Computed properties of LiCuB2C2 (Imm2)

LiCuB2C2 was built from LiAgB2C2 (Imm2; itself made from LiBC by substitution) by replacing Ag by Cu.

How was it computed?
PBEsol: plane-wave DFT (VASP), gave the structure
PET-OMAD-S: machine-learned potential, relaxed for itself

Computing times, on virtual CPUs of a shared server
Method | k-points | One run
PBEsol (VASP) | 10×10×10 | 3.8 min on 2 CPUs
PET-OMAD-S | n/a | under 1 s on 1 CPU
One run is the wall time to compute the 12-atom cell from scratch, at fixed geometry with those k-points, plus any analysis of its bands, orbitals and charges, which differs between methods.

The formation energy's elemental references include diamond-cubic C.

Where are the atoms?
data_LiCuB2C2
_symmetry_space_group_name_H-M 'Imm2'
_symmetry_Int_Tables_number 44
_cell_length_a 2.766
_cell_length_b 14.762
_cell_length_c 4.732
_cell_angle_alpha 90
_cell_angle_beta 90
_cell_angle_gamma 90
loop_
_atom_site_label
_atom_site_fract_x
_atom_site_fract_y
_atom_site_fract_z
Li1 0 0.1322 0.0198
B1 0 0.5 0.4058
B2 0 0.2423 0.558
B3 0 0 0.402
C1 0 0.2613 0.2253
C2 0 0 0.7399
C3 0.5 0 0.2388
Cu1 0 0.3871 0.0536

What is known of its stability?
At 0 K, PET-OMAD-S finds no imaginary vibration in a supercell of 48 atoms.

What does the calculation predict?
Property | Method and value
Formation energy (eV/atom) | PBEsol gives −0.081, PET-OMAD-S gives −0.080
Volume per atom (Å³) | PBEsol gives 8.05, PET-OMAD-S gives 8.11
Bulk modulus (GPa) | PET-OMAD-S gives 162

It has no band gap in PBEsol.